Monoclinic Ba2As2O5 from first principles

Ba2As2O5 was modelled from Ba2Bi2O5 (P21/c) by replacing Bi by As.

Method
We optimised the atoms and lattice with plane-wave PBE in VASP, keeping the symmetry. For comparison we relaxed it with the machine-learned potential SevenNet-l3i5.

Computing times, on virtual CPUs of a shared server
Method | k-points | Work | Runs | Total CPU time
PBE (VASP) | 3×3×4 | 3 cells of 18 atoms, relaxed | 22 | 1.8 h
MS2 (VASP) | 3×3×4 | 3 cells of 18 atoms, fixed geometry | 6 | 53 min
SevenNet-l3i5 | n/a | 3 cells of 18 atoms, relaxed, some with phonons and elastic constants | 152 | 3.4 min
This crystal was computed as one of a series. A total includes any relaxation, mostly from another method's geometry, and further runs for band edges, spin states, other properties or references, whose cells and meshes can differ.

The cell's proportions changed by 24% as it relaxed.

Structure
data_Ba2As2O5
_symmetry_space_group_name_H-M 'P21/c'
_symmetry_Int_Tables_number 14
_cell_length_a 6.968
_cell_length_b 7.438
_cell_length_c 6.415
_cell_angle_alpha 90
_cell_angle_beta 90.03
_cell_angle_gamma 90
loop_
_atom_site_label
_atom_site_fract_x
_atom_site_fract_y
_atom_site_fract_z
O1 0.8381 0.1991 0.0649
O2 0.211 0.4109 0.1898
O3 0.5 0 0
Ba1 0.1585 0.0593 0.2587
As1 0.6542 0.0991 0.2194

Ba has 7 O at 2.68 to 2.94 Å; As has 3 O at 1.78 to 1.92 Å.

Properties
Property | Method and value
Band gap (eV) | PBE gives 3.08
Formation energy (eV/atom) | PBE gives −2.076, SevenNet-l3i5 gives −2.058
Volume per atom (Å³) | PBE gives 18.47, SevenNet-l3i5 gives 18.70
Bulk modulus (GPa) | SevenNet-l3i5 gives 37
Harmonic-mean electron mass (m_e) | PBE gives 1.096

In PBE the gap is direct; the valence edge is mainly O p; the conduction edge is mainly O p and As p.

Stability
At 0 K, SevenNet-l3i5 finds no imaginary vibration in a supercell of 36 atoms.